Crystal record: CaAuIn3 (I4mm)

This crystal was built from CaAuZn3 (I4mm) by replacing Zn by Cd, then replacing Cd by In.

Method
We optimised the atoms and lattice with plane-wave r2SCAN in our DFT code, keeping the symmetry. For comparison we relaxed it with the hybrid HSE06 (our DFT code), PBEsol (our DFT code) and the hybrid HSE12+SOC (our DFT code).

Computing times, on virtual CPUs of a shared AMD EPYC server
Method | k-points | One run
r2SCAN (our DFT code) | 10×10×10 | 1.8 min on 1 CPU
PBEsol (our DFT code) | 10×10×10 | 50 s on 1 CPU
LAK (VASP) | 10×10×10 | not given
HSE06 (our DFT code) | 8×8×8 | 77 s on 8 CPUs
HSE12+SOC (our DFT code) | 8×8×8 | 3.4 min on 16 CPUs
One run is the wall time to compute the 5-atom cell from scratch, at fixed geometry with those k-points, plus any analysis of its bands, orbitals and charges, which differs between methods.

r2SCAN: This metal's shear constants change too much with the k-mesh or smearing to give. HSE06 tends to make a metal's bands too wide and its moments too large, so a GGA is often nearer to measurement. HSE12+SOC tends to make a metal's bands too wide and its moments too large, so a GGA is often nearer to measurement. HSE12 is a refit of the screened hybrid HSE06, with more exact exchange. The density of states is a broadened average over interpolated bands, and can be 20% or more from the value at the Fermi level itself.

Structure
data_CaAuIn3
_symmetry_space_group_name_H-M 'I4mm'
_symmetry_Int_Tables_number 107
_cell_length_a 4.442
_cell_length_b 4.442
_cell_length_c 12.789
_cell_angle_alpha 90
_cell_angle_beta 90
_cell_angle_gamma 90
loop_
_atom_site_label
_atom_site_fract_x
_atom_site_fract_y
_atom_site_fract_z
Ca1 0 0 0.017
In1 0 0 0.3949
In2 0 0.5 0.2403
Au1 0 0 0.6028

Properties
Property | r2SCAN | HSE06 | PBEsol | HSE12+SOC
Formation energy (eV/atom) | −0.494 | −0.450 | −0.419 | n/a
Volume per atom (Å³) | 25.23 | 25.41 | 24.70 | 25.11
Bulk modulus (GPa) | 58 | 55 | 58 | n/a
Density of states at E_F (states/eV per atom) | 0.31 | 0.26 | 0.32 | 0.23
Highest phonon at Γ (cm⁻¹) | n/a | 175 | 181 | n/a

It has no band gap in r2SCAN. It has none in HSE06 or HSE12+SOC either.

Stability
At 0 K, PBEsol finds no imaginary vibration at the zone centre.